Relaxed structures: CaCu6Si2

One point defect at a time was put into CaCu6Si2: Ca-on-Si antisite; Cu-on-Si antisite; Si-on-Cu antisite (6-fold site). The perfect cell has 36 atoms. Its lattice was held, and the atoms relaxed.

A neutral Ca-on-Si antisite in CaCu6Si2 (P4/mmm), 36-atom cell, relaxed in r2SCAN:
{"group": "I4mm", "cell": {"a": 8.082, "c": 15.468}, "sites": [["Ca", "2a", 0, 0, 0.3263], ["Ca", "8c", 0.2413, 0.2413, 0.7451], ["Cu", "2a", 0, 0, 0.4988], ["Cu", "2a", 0, 0, 0.9965], ["Cu", "4b", 0, 0.5, 0.0098], ["Cu", "8c", 0.248, 0.248, 0.0001], ["Cu", "8d", 0, 0.2451, 0.5943], ["Cu", "8d", 0, 0.2529, 0.0925], ["Cu", "8d", 0, 0.2557, 0.9047], ["Cu", "8d", 0, 0.2728, 0.4164], ["Si", "2a", 0, 0, 0.1549], ["Si", "2a", 0, 0, 0.6746], ["Si", "2a", 0, 0, 0.8317], ["Si", "4b", 0, 0.5, 0.1699], ["Si", "4b", 0, 0.5, 0.3225]]}

A neutral Ca-on-Si antisite in CaCu6Si2 (P4/mmm), 36-atom cell, relaxed in PBEsol:
{"group": "I4mm", "cell": {"a": 8.023, "c": 15.45}, "sites": [["Ca", "2a", 0, 0, 0.3247], ["Ca", "8c", 0.2414, 0.2414, 0.7454], ["Cu", "2a", 0, 0, 0.4981], ["Cu", "2a", 0, 0, 0.9967], ["Cu", "4b", 0, 0.5, 0.009], ["Cu", "8c", 0.2478, 0.2478, 0.0005], ["Cu", "8d", 0, 0.2451, 0.5946], ["Cu", "8d", 0, 0.2533, 0.0931], ["Cu", "8d", 0, 0.2555, 0.9045], ["Cu", "8d", 0, 0.2708, 0.4156], ["Si", "2a", 0, 0, 0.1551], ["Si", "2a", 0, 0, 0.6752], ["Si", "2a", 0, 0, 0.8311], ["Si", "4b", 0, 0.5, 0.1705], ["Si", "4b", 0, 0.5, 0.3225]]}

A neutral Cu-on-Si antisite in CaCu6Si2 (P4/mmm), 36-atom cell, relaxed in r2SCAN:
{"group": "I4mm", "cell": {"a": 8.082, "c": 15.468}, "sites": [["Ca", "8c", 0.2489, 0.2489, 0.2501], ["Cu", "2a", 0, 0, 0.3222], ["Cu", "2a", 0, 0, 0.4953], ["Cu", "2a", 0, 0, 0.999], ["Cu", "4b", 0, 0.5, 0.0027], ["Cu", "8c", 0.2497, 0.2497, 0.9998], ["Cu", "8d", 0, 0.2468, 0.5943], ["Cu", "8d", 0, 0.2486, 0.0935], ["Cu", "8d", 0, 0.252, 0.9059], ["Cu", "8d", 0, 0.2531, 0.4083], ["Si", "2a", 0, 0, 0.1726], ["Si", "2a", 0, 0, 0.6738], ["Si", "2a", 0, 0, 0.8294], ["Si", "4b", 0, 0.5, 0.1707], ["Si", "4b", 0, 0.5, 0.3269]]}

A neutral Cu-on-Si antisite in CaCu6Si2 (P4/mmm), 36-atom cell, relaxed in PBEsol:
{"group": "I4mm", "cell": {"a": 8.023, "c": 15.45}, "sites": [["Ca", "8c", 0.249, 0.249, 0.2502], ["Cu", "2a", 0, 0, 0.3213], ["Cu", "2a", 0, 0, 0.4956], ["Cu", "2a", 0, 0, 0.9992], ["Cu", "4b", 0, 0.5, 0.0023], ["Cu", "8c", 0.2498, 0.2498, 0.9999], ["Cu", "8d", 0, 0.2472, 0.5947], ["Cu", "8d", 0, 0.2488, 0.094], ["Cu", "8d", 0, 0.2517, 0.9055], ["Cu", "8d", 0, 0.2524, 0.4076], ["Si", "2a", 0, 0, 0.173], ["Si", "2a", 0, 0, 0.6741], ["Si", "2a", 0, 0, 0.8288], ["Si", "4b", 0, 0.5, 0.1713], ["Si", "4b", 0, 0.5, 0.3266]]}

A neutral Si-on-Cu antisite (6-fold site) in CaCu6Si2 (P4/mmm), 36-atom cell, relaxed in r2SCAN:
36
Lattice="0 8.0815 0 -8.0815 0 0 4.0408 4.0408 7.7338" pbc="T T T"
Ca 0 4.039 0.007
Ca 0 8.083 0.007
Si -6.028 2.02 1.166
Si -2.053 2.02 1.166
Si -6.059 6.061 1.202
Si -2.023 6.061 1.202
Cu -4.041 2.02 2.423
Cu -6.037 4.033 2.405
Cu -2.044 4.033 2.405
Cu -4.041 6.061 2.423
Cu 0 6.061 2.408
Cu -6.037 8.089 2.405
Cu -2.044 8.089 2.405
Si 0 2.02 2.525
Cu 0 4.01 3.831
Cu 0 8.112 3.831
Cu -4.041 4.038 3.884
Cu -2.015 6.061 3.858
Cu 2.015 6.061 3.858
Cu -4.041 8.084 3.884
Cu -6.041 10.102 3.891
Cu -2.04 10.102 3.891
Cu -2.016 4.045 5.324
Cu 2.016 4.045 5.324
Cu -4.041 6.061 5.311
Cu 0 6.061 5.302
Cu -2.016 8.078 5.324
Cu 2.016 8.078 5.324
Cu -4.041 10.102 5.345
Cu 0 10.102 5.358
Si -2.029 6.061 6.506
Si 2.029 6.061 6.506
Si -2.024 10.102 6.536
Si 2.024 10.102 6.536
Ca 0 8.094 7.717
Ca 0 12.11 7.717

A neutral Si-on-Cu antisite (6-fold site) in CaCu6Si2 (P4/mmm), 36-atom cell, relaxed in PBEsol:
36
Lattice="0 8.023 0 -8.023 0 0 4.0115 4.0115 7.725" pbc="T T T"
Ca 0 0.006 0.009
Ca 0 4.005 0.009
Si -5.979 2.006 1.152
Si -2.044 2.006 1.152
Si -6.015 6.017 1.196
Si -2.008 6.017 1.196
Cu -4.011 2.006 2.413
Cu -5.993 4.003 2.395
Cu -2.03 4.003 2.395
Cu -4.011 6.017 2.415
Cu 0 6.017 2.399
Cu -5.993 8.032 2.395
Cu -2.03 8.032 2.395
Si 0 2.006 2.52
Cu 0 3.984 3.83
Cu 0 8.051 3.83
Cu -4.011 4.007 3.88
Cu -2.001 6.017 3.853
Cu 2.001 6.017 3.853
Cu -4.011 8.027 3.88
Cu -5.997 10.029 3.885
Cu -2.026 10.029 3.885
Cu -2 4.013 5.325
Cu 2 4.013 5.325
Cu -4.011 6.017 5.308
Cu 0 6.017 5.3
Cu -2 8.021 5.325
Cu 2 8.021 5.325
Cu -4.011 10.029 5.348
Cu 0 10.029 5.361
Si -2.012 6.017 6.501
Si 2.012 6.017 6.501
Si -2.01 10.029 6.539
Si 2.01 10.029 6.539
Ca 0 8.034 7.709
Ca 0 12.023 7.709
